Relaxed structures: Ba3ZrSn2O9

A uniaxial stress strained Ba3ZrSn2O9 along [001]. Positive strain is tensile. The atoms and the rest of the lattice relaxed, so that the only stress is the imposed one.

Ba3ZrSn2O9 (P4/mmm), -0.5% uniaxial strain along [001], relaxed in PBEsol (VASP):
{"group": "P4/mmm", "cell": {"a": 4.167, "c": 12.349}, "sites": [["Ba", "1d", 0.5, 0.5, 0.5], ["Ba", "2h", 0.5, 0.5, 0.169], ["O", "1b", 0, 0, 0.5], ["O", "2f", 0, 0.5, 0], ["O", "2g", 0, 0, 0.1686], ["O", "4i", 0, 0.5, 0.3336], ["Sn", "2g", 0, 0, 0.3341], ["Zr", "1a", 0, 0, 0]]}

Ba3ZrSn2O9 (P4/mmm), +0.5% uniaxial strain along [001], relaxed in PBEsol (VASP):
{"group": "P4/mmm", "cell": {"a": 4.158, "c": 12.473}, "sites": [["Ba", "1d", 0.5, 0.5, 0.5], ["Ba", "2h", 0.5, 0.5, 0.1691], ["O", "1b", 0, 0, 0.5], ["O", "2f", 0, 0.5, 0], ["O", "2g", 0, 0, 0.1685], ["O", "4i", 0, 0.5, 0.3335], ["Sn", "2g", 0, 0, 0.334], ["Zr", "1a", 0, 0, 0]]}

Ba3ZrSn2O9 (P4/mmm), +1% uniaxial strain along [001], relaxed in PBEsol (VASP):
{"group": "P4/mmm", "cell": {"a": 4.153, "c": 12.535}, "sites": [["Ba", "1d", 0.5, 0.5, 0.5], ["Ba", "2h", 0.5, 0.5, 0.1691], ["O", "1b", 0, 0, 0.5], ["O", "2f", 0, 0.5, 0], ["O", "2g", 0, 0, 0.1684], ["O", "4i", 0, 0.5, 0.3335], ["Sn", "2g", 0, 0, 0.334], ["Zr", "1a", 0, 0, 0]]}

Ba3ZrSn2O9 (P4/mmm), +1% uniaxial strain along [001], other dimensions held, relaxed in PBEsol (VASP):
{"group": "P4/mmm", "cell": {"a": 4.162, "c": 12.535}, "sites": [["Ba", "1d", 0.5, 0.5, 0.5], ["Ba", "2h", 0.5, 0.5, 0.1691], ["O", "1b", 0, 0, 0.5], ["O", "2f", 0, 0.5, 0], ["O", "2g", 0, 0, 0.1684], ["O", "4i", 0, 0.5, 0.3335], ["Sn", "2g", 0, 0, 0.334], ["Zr", "1a", 0, 0, 0]]}
